Relaxed structures: Zr2SnPtS8

In Zr2SnPtS8, one Pt atom in 4 was replaced by V or Rh. All runs used one cell of 48 atoms, in which the atoms and the lattice relaxed.

Zr2SnPtS8 (P-3m1), relaxed in r2SCAN+rVV10 (VASP):
{"group": "P-3m1", "cell": {"a": 3.634, "c": 22.83}, "sites": [["Pt", "1a", 0, 0, 0], ["S", "2d", "1/3", "2/3", 0.1764], ["S", "2d", "1/3", "2/3", 0.4354], ["S", "2d", "1/3", "2/3", 0.6954], ["S", "2d", "1/3", "2/3", 0.9481], ["Sn", "1b", 0, 0, 0.5], ["Zr", "2c", 0, 0, 0.2406]]}

Zr2SnPtS8 (P-3m1), relaxed in rev-vdW-DF2 (VASP):
{"group": "P-3m1", "cell": {"a": 3.635, "c": 22.546}, "sites": [["Pt", "1a", 0, 0, 0], ["S", "2d", "1/3", "2/3", 0.1746], ["S", "2d", "1/3", "2/3", 0.4335], ["S", "2d", "1/3", "2/3", 0.6949], ["S", "2d", "1/3", "2/3", 0.947], ["Sn", "1b", 0, 0, 0.5], ["Zr", "2c", 0, 0, 0.2399]]}

V substituting for Pt in Zr2SnPtS8 (P-3m1), 1 in 4, spin-polarized, relaxed in r2SCAN+rVV10 (VASP):
{"group": "P-3m1", "cell": {"a": 7.255, "c": 22.901}, "sites": [["Pt", "3e", 0, 0.5, 0], ["S", "2d", "1/3", "2/3", 0.1777], ["S", "2d", "1/3", "2/3", 0.4355], ["S", "2d", "1/3", "2/3", 0.6948], ["S", "2d", "1/3", "2/3", 0.9487], ["S", "6i", 0.1663, 0.3326, 0.3051], ["S", "6i", "1/6", "1/3", 0.5645], ["S", "6i", 0.1669, 0.3338, 0.823], ["S", "6i", 0.1673, 0.3345, 0.0531], ["Sn", "1b", 0, 0, 0.5], ["Sn", "3f", 0, 0.5, 0.5], ["V", "1a", 0, 0, 0], ["Zr", "2c", 0, 0, 0.2409], ["Zr", "6i", 0.0003, 0.5001, 0.2413]]}

V substituting for Pt in Zr2SnPtS8 (P-3m1), 1 in 4, spin-polarized, relaxed in rev-vdW-DF2 (VASP):
{"group": "P-3m1", "cell": {"a": 7.251, "c": 22.635}, "sites": [["Pt", "3e", 0, 0.5, 0], ["S", "2d", "1/3", "2/3", 0.176], ["S", "2d", "1/3", "2/3", 0.4336], ["S", "2d", "1/3", "2/3", 0.6942], ["S", "2d", "1/3", "2/3", 0.9475], ["S", "6i", 0.1661, 0.3323, 0.0542], ["S", "6i", 0.1663, 0.3326, 0.3057], ["S", "6i", 0.1667, 0.3333, 0.5664], ["S", "6i", 0.1669, 0.3338, 0.8248], ["Sn", "1b", 0, 0, 0.5], ["Sn", "3f", 0, 0.5, 0.5], ["V", "1a", 0, 0, 0], ["Zr", "2c", 0, 0, 0.2404], ["Zr", "6i", 0.0003, 0.5001, 0.2407]]}

Rh substituting for Pt in Zr2SnPtS8 (P-3m1), 1 in 4, relaxed in r2SCAN+rVV10 (VASP):
{"group": "P-3m1", "cell": {"a": 7.269, "c": 22.601}, "sites": [["Pt", "3e", 0, 0.5, 0], ["Rh", "1a", 0, 0, 0], ["S", "2d", "1/3", "2/3", 0.1742], ["S", "2d", "1/3", "2/3", 0.4348], ["S", "2d", "1/3", "2/3", 0.6965], ["S", "2d", "1/3", "2/3", 0.9484], ["S", "6i", 0.1655, 0.331, 0.0518], ["S", "6i", 0.1666, 0.3332, 0.3035], ["S", "6i", 0.1666, 0.3333, 0.826], ["S", "6i", 0.1667, 0.3333, 0.5652], ["Sn", "1b", 0, 0, 0.5], ["Sn", "3f", 0, 0.5, 0.5], ["Zr", "2c", 0, 0, 0.2388], ["Zr", "6i", 0.0001, 0.5001, 0.2389]]}

Rh substituting for Pt in Zr2SnPtS8 (P-3m1), 1 in 4, relaxed in rev-vdW-DF2 (VASP):
{"group": "P-3m1", "cell": {"a": 7.269, "c": 22.332}, "sites": [["Pt", "3e", 0, 0.5, 0], ["Rh", "1a", 0, 0, 0], ["S", "2d", "1/3", "2/3", 0.1723], ["S", "2d", "1/3", "2/3", 0.4328], ["S", "2d", "1/3", "2/3", 0.6961], ["S", "2d", "1/3", "2/3", 0.9473], ["S", "6i", 0.165, 0.33, 0.0529], ["S", "6i", 0.1666, 0.3331, 0.8278], ["S", "6i", 0.1666, 0.3333, 0.304], ["S", "6i", 0.1667, 0.3333, 0.5672], ["Sn", "1b", 0, 0, 0.5], ["Sn", "3f", 0, 0.5, 0.5], ["Zr", "2c", 0, 0, 0.2383], ["Zr", "6i", 0.0001, 0.5001, 0.2382]]}
